Relaxed structures: LaPt4Zn2Al

One point defect at a time was put into LaPt4Zn2Al: Pt-on-La antisite; Pt vacancy (4-fold site). The perfect cell has 32 atoms. Its lattice was held, and the atoms relaxed.

A neutral Pt-on-La antisite in LaPt4Zn2Al (R-3m), 32-atom cell, relaxed in r2SCAN:
{"group": "R-3m", "cell": {"a": 8.588, "c": 26.27}, "sites": [["Al", "3b", 0, 0, 0.5], ["Al", "9d", 0, 0.5, 0.5], ["La", "9e", 0, 0.5, 0], ["Pt", "3a", 0, 0, 0], ["Pt", "6c", 0, 0, 0.1345], ["Pt", "6c", 0, 0, 0.4053], ["Pt", "18h", 0.0007, 0.5004, 0.8649], ["Pt", "18h", 0.0103, 0.5051, 0.5967], ["Zn", "6c", 0, 0, 0.2401], ["Zn", "18h", 0.0001, 0.5, 0.7584]]}

A neutral Pt-on-La antisite in LaPt4Zn2Al (R-3m), 32-atom cell, relaxed in PBEsol:
{"group": "R-3m", "cell": {"a": 8.558, "c": 25.879}, "sites": [["Al", "3b", 0, 0, 0.5], ["Al", "9d", 0, 0.5, 0.5], ["La", "9e", 0, 0.5, 0], ["Pt", "3a", 0, 0, 0], ["Pt", "6c", 0, 0, 0.1331], ["Pt", "6c", 0, 0, 0.4047], ["Pt", "18h", 0.0014, 0.5007, 0.8657], ["Pt", "18h", 0.0107, 0.5053, 0.5982], ["Zn", "6c", 0, 0, 0.241], ["Zn", "18h", 0.0001, 0.5, 0.7575]]}

A neutral Pt vacancy (4-fold site) in LaPt4Zn2Al (R-3m), 32-atom cell, relaxed in r2SCAN:
{"group": "R3m", "cell": {"a": 8.588, "c": 26.27}, "sites": [["Al", "3a", 0, 0, 0.0099], ["Al", "9b", 0.0006, 0.5003, 0.9977], ["La", "3a", 0, 0, 0.4972], ["La", "9b", 0.0171, 0.5085, 0.5024], ["Pt", "3a", 0, 0, 0.3634], ["Pt", "3a", 0, 0, 0.6354], ["Pt", "3a", 0, 0, 0.9096], ["Pt", "9b", 0.0004, 0.5002, 0.9024], ["Pt", "9b", 0.0015, 0.5007, 0.0928], ["Pt", "9b", 0.0021, 0.5011, 0.6357], ["Pt", "9b", 0.1686, 0.3372, 0.7], ["Zn", "3a", 0, 0, 0.2587], ["Zn", "3a", 0, 0, 0.739], ["Zn", "9b", 0.0031, 0.5015, 0.2611], ["Zn", "9b", 0.0068, 0.5034, 0.7385]]}

A neutral Pt vacancy (4-fold site) in LaPt4Zn2Al (R-3m), 32-atom cell, relaxed in PBEsol:
{"group": "R3m", "cell": {"a": 8.558, "c": 25.879}, "sites": [["Al", "3a", 0, 0, 0.9891], ["Al", "9b", 0.167, 0.334, 0.3356], ["La", "3a", 0, 0, 0.5029], ["La", "9b", 0.1752, 0.3504, 0.8311], ["Pt", "3a", 0, 0, 0.0901], ["Pt", "3a", 0, 0, 0.3658], ["Pt", "3a", 0, 0, 0.6355], ["Pt", "9b", 0.0023, 0.5011, 0.633], ["Pt", "9b", 0.167, 0.3339, 0.4319], ["Pt", "9b", 0.1676, 0.3351, 0.6984], ["Pt", "9b", 0.1676, 0.3352, 0.2397], ["Zn", "3a", 0, 0, 0.2602], ["Zn", "3a", 0, 0, 0.7418], ["Zn", "9b", 0.1682, 0.3364, 0.0732], ["Zn", "9b", 0.171, 0.342, 0.5937]]}
